Relaxed structures: YIrCoSi2

One point defect at a time was put into YIrCoSi2: Y-on-Co antisite; H interstitial. The perfect cell has 25 atoms. Its lattice was held, and the atoms relaxed.

A neutral Y-on-Co antisite in YIrCoSi2 (I-4m2), 25-atom cell, relaxed in PBE (VASP):
{"group": "I-4", "cell": {"a": 8.887, "c": 9.953}, "sites": [["Co", "8g", 0.1023, 0.7013, 0.0042], ["Ir", "2a", 0, 0, 0], ["Ir", "8g", 0.0963, 0.6996, 0.4951], ["Si", "4f", 0, 0.5, 0.1281], ["Si", "8g", 0.1006, 0.2053, 0.8789], ["Si", "8g", 0.1108, 0.2241, 0.6414], ["Y", "2b", 0, 0, 0.5], ["Y", "2d", 0, 0.5, 0.75], ["Y", "8g", 0.097, 0.201, 0.2413]]}

A neutral H interstitial in YIrCoSi2 (I-4m2), 25-atom cell, relaxed in PBE (VASP):
26
Lattice="-5.9618 1.9873 -4.9764 1.9873 5.9618 4.9764 1.9873 5.9618 -4.9764" pbc="T T T"
Ir -3.897 5.963 -7.472
Co -1.911 7.949 -7.462
Si -3.972 7.952 -6.224
H -1.911 7.949 -5.871
Y -1.913 5.924 -4.988
Y -1.909 9.974 -4.988
Si -3.9 3.982 -3.758
Si 0.076 3.975 -3.767
Si -3.897 7.947 -3.771
Si 0.076 7.952 -3.771
Si 0.079 11.916 -3.758
Ir -1.912 3.973 -2.496
Co -3.899 5.962 -2.502
Co 0.054 5.96 -2.52
Ir -1.911 7.949 -2.507
Ir 2.058 7.948 -2.504
Co 0.077 9.936 -2.502
Si -1.837 1.984 -1.248
Si -1.912 5.966 -1.237
Si -1.909 9.932 -1.237
Si 2.064 9.936 -1.24
Y 0.076 3.975 -0.01
Y -3.894 7.943 0.003
Y 0.073 7.955 0.003
Ir 0.082 5.963 2.472
Co 2.086 7.951 2.456
